Computed properties of Zr4Si3Ge5 (Cm)

This crystal was derived from ZrSi2 (Cmcm) by replacing 62.5% of the Si by Ge in an ordered pattern.

r2SCAN: meta-GGA DFT, gave the structure
HSE06: hybrid DFT, relaxed for itself
PBEsol: plane-wave DFT, relaxed for itself
HISS+SOC: hybrid DFT, relaxed for itself

Computing times, on virtual CPUs of a shared AMD EPYC server
Method | k-points | One run
r2SCAN | 6×6×4 | 1.8 min on 1 CPU
PBEsol | 6×6×4 | 74 s on 1 CPU
r2SCAN+SOC | 6×6×4 | 3.3 min on 2 CPUs
HISS+SOC | 6×6×4 | 6.5 min on 16 CPUs
HSE06 | 6×6×4 | 1.8 min on 6 CPUs
One run is the wall time to compute the 12-atom cell from scratch, at fixed geometry with those k-points, plus any analysis of its bands, orbitals and charges, which differs between methods.

HSE06 tends to make a metal's bands too wide and its moments too large, so a GGA is often nearer to measurement. HISS+SOC tends to make a metal's bands too wide and its moments too large, so a GGA is often nearer to measurement. HISS is a doubly range-separated hybrid on PBE, with exact exchange only at middle range. The density of states is a broadened average over interpolated bands, and can be 20% or more from the value at the Fermi level itself.

The crystal is monoclinic, Cm (No. 8), with a = 7.527 Å, b = 7.453 Å, c = 7.798 Å, β = 104.0°. Its sites are Ge 4b (0.097, 0.252, 0.889), 2a (0.154, 0, 0.116), 4b (0.250, 0.250, 0.499); Si 2a (0.652, 0, 0.109), 2a (1/2, 0, 0.500), 2a (0.000, 0, 1/2); Zr 4b (0.429, 0.250, 0.215), 2a (0.321, 0, 0.785), 2a (0.822, 0, 0.784).

Formation energy (eV/atom): r2SCAN gives −0.628, HSE06 gives −0.667, PBEsol gives −0.711
Volume per atom (Å³): r2SCAN gives 17.69, HSE06 gives 17.48, PBEsol gives 17.20, HISS+SOC gives 17.34
Bulk modulus (GPa): HSE06 gives 126, PBEsol gives 125
Density of states within 0.4 eV of E_F (states/eV per atom): r2SCAN gives 0.29, HSE06 gives 0.26, PBEsol gives 0.31, HISS+SOC gives 0.24
Shear modulus (GPa): HSE06 gives 93, PBEsol gives 89
Debye temperature from elasticity (K): HSE06 gives 481, PBEsol gives 469

It has no band gap in r2SCAN. It has none in HISS+SOC or HSE06 either.

At 0 K, r2SCAN finds no imaginary vibration at the zone centre. Its r2SCAN energy of mixing from ZrSi2 and ZrGe2 in the Cmcm structure is +14 meV/atom.